Computed properties of Na2Sr2ZnHgBi2 (P-4m2)

This crystal was modelled from NaSrHgSb (F-43m) by replacing Sb by Bi, then making a 1 + 1 superlattice of Hg and Zn (001) planes.

The geometry is from HSE06 (VASP, 450 eV cutoff) under symmetry constraints. Single-point runs followed with mBJ (VASP) and TM (VASP). Values from the machine-learned potential PET-MAD-S 1.6 follow a separate relaxation.

Computing times, on virtual CPUs of a shared Intel Xeon server
Method | k-points | One run
HSE06 (VASP) | 3×3×2 | 5.7 min on 4 CPUs
r2SCAN (VASP) | 4×4×3 | 4.9 min on 1 CPU
mBJ (VASP) | 4×4×3 | 2.1 min on 1 CPU
TM (VASP) | 4×4×3 | 39 min on 1 CPU
HSEsol (VASP) | 3×3×2 | 3.5 min on 4 CPUs
PET-MAD-S 1.6 | n/a | under 1 s on 1 CPU
One run is the wall time to compute the 8-atom cell from scratch, at fixed geometry with those k-points, plus any analysis of its bands, orbitals and charges, which differs between methods. Semilocal runs correct the energies, forces and stresses of HSE06 (VASP) for a coarse k-mesh, and a single run's time leaves them out.

Spin-orbit coupling is left out of the properties listed below, though the crystal holds Bi and Hg. TM is Tao and Mo's meta-GGA, which comes from an expansion of the density matrix. TM typically makes a semiconductor's gap 1.0 eV too narrow. The HSE06 k-mesh is coarse, which can put its gap about 0.05 eV off.

Property | Method and value
Band gap (eV) | HSE06 gives 0.41, mBJ gives 0.49, TM gives 0.20
Formation energy (eV/atom) | HSE06 gives −0.564, PET-MAD-S 1.6 gives −0.575
Volume per atom (Å³) | HSE06 gives 30.60, PET-MAD-S 1.6 gives 30.60
Harmonic-mean electron mass (m_e) | HSE06 gives 0.180
Harmonic-mean hole mass (m_e) | HSE06 gives 0.21

In HSE06 the gap is direct in this ordered cell.

At 0 K, PET-MAD-S 1.6 finds a vibration that is very soft or unstable.

The crystal is tetragonal (P-4m2). Its primitive cell in fractional coordinates:
a, b, c = 5.565, 5.565, 7.905 Å; α, β, γ = 90°, 90°, 90°
Na 0 0 0.9991
Na 0.5 0.5 0.5009
Sr 0.5 0.5 0.9986
Sr 0 0 0.5014
Bi 0.5 0 0.75
Bi 0 0.5 0.25
Zn 0 0.5 0.75
Hg 0.5 0 0.25